Relaxed structures: ScTaV4

In ScTaV4, every V atom was replaced by Ti or Mo. Each began in the structure of ScTaV4, and the atoms and the lattice relaxed within its symmetry.

ScTaTi4 (F-43m), held on the lattice of ScTaV4, spin-polarized, relaxed in PBE (GPAW):
{"group": "F-43m", "cell": {"a": 7.249}, "sites": [["Sc", "4a", 0, 0, 0], ["Ta", "4c", 0.25, 0.25, 0.25], ["Ti", "16e", 0.1241, 0.1241, 0.6241]]}
